Relaxed structures: Sb7PS12

In Sb7PS12, every Sb atom was replaced by As or Bi. Each began in the structure of Sb7PS12, and the atoms and the lattice relaxed within its symmetry.

Sb7PS12 (Pm), unstable to distortion according to a learned potential, relaxed in HSE06+D3 (VASP):
{"group": "Pm", "cell": {"a": 11.206, "b": 3.754, "c": 11.52, "beta": 90.76}, "sites": [["P", "1a", 0.0232, 0, 0.8682], ["S", "1a", 0.0276, 0, 0.3781], ["S", "1a", 0.0878, 0, 0.7002], ["S", "1a", 0.3451, 0, 0.2067], ["S", "1a", 0.395, 0, 0.8844], ["S", "1a", 0.6544, 0, 0.0474], ["S", "1a", 0.7651, 0, 0.5475], ["S", "1b", 0.138, 0.5, 0.9311], ["S", "1b", 0.2802, 0.5, 0.4575], ["S", "1b", 0.5267, 0.5, 0.6407], ["S", "1b", 0.5913, 0.5, 0.3027], ["S", "1b", 0.8473, 0.5, 0.7985], ["S", "1b", 0.9103, 0.5, 0.1193], ["Sb", "1a", 0.4376, 0, 0.4006], ["Sb", "1a", 0.6504, 0, 0.7325], ["Sb", "1a", 0.801, 0, 0.2143], ["Sb", "1b", 0.1421, 0.5, 0.2851], ["Sb", "1b", 0.2998, 0.5, 0.7735], ["Sb", "1b", 0.5013, 0.5, 0.1088], ["Sb", "1b", 0.9204, 0.5, 0.6029]]}

As7PS12 (Pm), unstable to distortion according to a learned potential, relaxed in rev-vdW-DF2 (VASP):
{"group": "Pm", "cell": {"a": 10.714, "b": 3.558, "c": 11.138, "beta": 90.26}, "sites": [["As", "1a", 0.427, 0, 0.3863], ["As", "1a", 0.6409, 0, 0.7113], ["As", "1a", 0.7993, 0, 0.2043], ["As", "1b", 0.1384, 0.5, 0.2946], ["As", "1b", 0.2962, 0.5, 0.7905], ["As", "1b", 0.5083, 0.5, 0.1155], ["As", "1b", 0.9234, 0.5, 0.615], ["P", "1a", 0.0143, 0, 0.877], ["S", "1a", 0.0213, 0, 0.3808], ["S", "1a", 0.093, 0, 0.7018], ["S", "1a", 0.3394, 0, 0.1991], ["S", "1a", 0.4085, 0, 0.8826], ["S", "1a", 0.6571, 0, 0.043], ["S", "1a", 0.774, 0, 0.5446], ["S", "1b", 0.1501, 0.5, 0.9479], ["S", "1b", 0.2767, 0.5, 0.4583], ["S", "1b", 0.5235, 0.5, 0.6241], ["S", "1b", 0.5944, 0.5, 0.3032], ["S", "1b", 0.8454, 0.5, 0.804], ["S", "1b", 0.9133, 0.5, 0.1161]]}

As7PS12 (Pm), unstable to distortion according to a learned potential, relaxed in r2SCAN+D3(BJ) (VASP):
{"group": "Pm", "cell": {"a": 11.094, "b": 3.506, "c": 11.12, "beta": 90.3}, "sites": [["As", "1a", 0.4271, 0, 0.3827], ["As", "1a", 0.6439, 0, 0.7036], ["As", "1a", 0.7959, 0, 0.1969], ["As", "1b", 0.1416, 0.5, 0.3013], ["As", "1b", 0.292, 0.5, 0.7986], ["As", "1b", 0.5078, 0.5, 0.1196], ["As", "1b", 0.9249, 0.5, 0.6188], ["P", "1a", 0.0126, 0, 0.8732], ["S", "1a", 0.0285, 0, 0.3813], ["S", "1a", 0.085, 0, 0.6989], ["S", "1a", 0.3484, 0, 0.1967], ["S", "1a", 0.4014, 0, 0.8842], ["S", "1a", 0.6536, 0, 0.0472], ["S", "1a", 0.7782, 0, 0.5483], ["S", "1b", 0.1468, 0.5, 0.9443], ["S", "1b", 0.2795, 0.5, 0.4544], ["S", "1b", 0.5303, 0.5, 0.6233], ["S", "1b", 0.5855, 0.5, 0.306], ["S", "1b", 0.8558, 0.5, 0.8066], ["S", "1b", 0.906, 0.5, 0.114]]}

Bi7PS12 (Pm), unstable to distortion according to a learned potential, relaxed in rev-vdW-DF2 (VASP):
{"group": "Pm", "cell": {"a": 11.14, "b": 3.927, "c": 11.237, "beta": 91.0}, "sites": [["Bi", "1a", 0.4396, 0, 0.4172], ["Bi", "1a", 0.6549, 0, 0.757], ["Bi", "1a", 0.8007, 0, 0.2352], ["Bi", "1b", 0.1365, 0.5, 0.2626], ["Bi", "1b", 0.3071, 0.5, 0.7448], ["Bi", "1b", 0.493, 0.5, 0.0909], ["Bi", "1b", 0.9202, 0.5, 0.5906], ["P", "1a", 0.0359, 0, 0.8857], ["S", "1a", 0.0216, 0, 0.3809], ["S", "1a", 0.0935, 0, 0.7075], ["S", "1a", 0.3311, 0, 0.2019], ["S", "1a", 0.4034, 0, 0.8757], ["S", "1a", 0.6551, 0, 0.0336], ["S", "1a", 0.7604, 0, 0.5362], ["S", "1b", 0.1479, 0.5, 0.9466], ["S", "1b", 0.2726, 0.5, 0.4699], ["S", "1b", 0.5267, 0.5, 0.6314], ["S", "1b", 0.5945, 0.5, 0.3034], ["S", "1b", 0.8386, 0.5, 0.8079], ["S", "1b", 0.9114, 0.5, 0.1211]]}

Bi7PS12 (Pm), unstable to distortion according to a learned potential, relaxed in r2SCAN+D3(BJ) (VASP):
{"group": "Pm", "cell": {"a": 11.177, "b": 3.906, "c": 11.289, "beta": 90.94}, "sites": [["Bi", "1a", 0.4384, 0, 0.4138], ["Bi", "1a", 0.6554, 0, 0.7531], ["Bi", "1a", 0.8001, 0, 0.2288], ["Bi", "1b", 0.1361, 0.5, 0.2687], ["Bi", "1b", 0.3108, 0.5, 0.7465], ["Bi", "1b", 0.493, 0.5, 0.0943], ["Bi", "1b", 0.9188, 0.5, 0.595], ["P", "1a", 0.0417, 0, 0.8844], ["S", "1a", 0.0204, 0, 0.3798], ["S", "1a", 0.0935, 0, 0.7087], ["S", "1a", 0.332, 0, 0.2031], ["S", "1a", 0.4024, 0, 0.8749], ["S", "1a", 0.6528, 0, 0.0353], ["S", "1a", 0.7619, 0, 0.5388], ["S", "1b", 0.1493, 0.5, 0.9442], ["S", "1b", 0.2737, 0.5, 0.4679], ["S", "1b", 0.5259, 0.5, 0.6322], ["S", "1b", 0.5924, 0.5, 0.3028], ["S", "1b", 0.8346, 0.5, 0.8061], ["S", "1b", 0.9115, 0.5, 0.1216]]}

As7PS12 (Pm), held on the lattice of Sb7PS12, relaxed in HSE06+D3 (VASP):
{"group": "Pm", "cell": {"a": 11.188, "b": 3.753, "c": 11.52, "beta": 90.74}, "sites": [["As", "1a", 0.4312, 0, 0.3773], ["As", "1a", 0.6563, 0, 0.7029], ["As", "1a", 0.7841, 0, 0.1976], ["As", "1b", 0.1523, 0.5, 0.3027], ["As", "1b", 0.2813, 0.5, 0.7994], ["As", "1b", 0.5031, 0.5, 0.1258], ["As", "1b", 0.9278, 0.5, 0.6227], ["P", "1a", 0.0104, 0, 0.866], ["S", "1a", 0.047, 0, 0.3775], ["S", "1a", 0.0828, 0, 0.7006], ["S", "1a", 0.3505, 0, 0.2002], ["S", "1a", 0.3838, 0, 0.8796], ["S", "1a", 0.6394, 0, 0.0575], ["S", "1a", 0.79, 0, 0.5559], ["S", "1b", 0.1351, 0.5, 0.9345], ["S", "1b", 0.2938, 0.5, 0.4453], ["S", "1b", 0.548, 0.5, 0.6297], ["S", "1b", 0.583, 0.5, 0.3033], ["S", "1b", 0.8576, 0.5, 0.8009], ["S", "1b", 0.887, 0.5, 0.1205]]}

As7PS12 (Pm), held on the lattice of Sb7PS12, relaxed in rev-vdW-DF2 (VASP):
{"group": "Pm", "cell": {"a": 11.073, "b": 3.808, "c": 11.27, "beta": 90.51}, "sites": [["As", "1a", 0.4311, 0, 0.3832], ["As", "1a", 0.6528, 0, 0.7075], ["As", "1a", 0.7877, 0, 0.2013], ["As", "1b", 0.1492, 0.5, 0.2983], ["As", "1b", 0.2845, 0.5, 0.7948], ["As", "1b", 0.5036, 0.5, 0.1198], ["As", "1b", 0.9273, 0.5, 0.6175], ["P", "1a", 0.0104, 0, 0.8721], ["S", "1a", 0.0389, 0, 0.376], ["S", "1a", 0.0865, 0, 0.6998], ["S", "1a", 0.3462, 0, 0.1984], ["S", "1a", 0.3919, 0, 0.8775], ["S", "1a", 0.6445, 0, 0.0488], ["S", "1a", 0.7855, 0, 0.5485], ["S", "1b", 0.1398, 0.5, 0.9433], ["S", "1b", 0.2888, 0.5, 0.4534], ["S", "1b", 0.5408, 0.5, 0.6302], ["S", "1b", 0.5876, 0.5, 0.3049], ["S", "1b", 0.8521, 0.5, 0.8036], ["S", "1b", 0.8952, 0.5, 0.1211]]}

As7PS12 (Pm), held on the lattice of Sb7PS12, relaxed in r2SCAN+D3(BJ) (VASP):
{"group": "Pm", "cell": {"a": 11.196, "b": 3.772, "c": 11.368, "beta": 90.32}, "sites": [["As", "1a", 0.43, 0, 0.3795], ["As", "1a", 0.6532, 0, 0.7032], ["As", "1a", 0.7867, 0, 0.1975], ["As", "1b", 0.1502, 0.5, 0.3021], ["As", "1b", 0.2835, 0.5, 0.7992], ["As", "1b", 0.5047, 0.5, 0.1238], ["As", "1b", 0.927, 0.5, 0.6214], ["P", "1a", 0.0104, 0, 0.8682], ["S", "1a", 0.0427, 0, 0.3769], ["S", "1a", 0.0831, 0, 0.6991], ["S", "1a", 0.3507, 0, 0.1986], ["S", "1a", 0.3877, 0, 0.8792], ["S", "1a", 0.6438, 0, 0.0535], ["S", "1a", 0.7876, 0, 0.5527], ["S", "1b", 0.1382, 0.5, 0.939], ["S", "1b", 0.2895, 0.5, 0.4491], ["S", "1b", 0.5448, 0.5, 0.6287], ["S", "1b", 0.5833, 0.5, 0.305], ["S", "1b", 0.8558, 0.5, 0.8034], ["S", "1b", 0.8916, 0.5, 0.12]]}
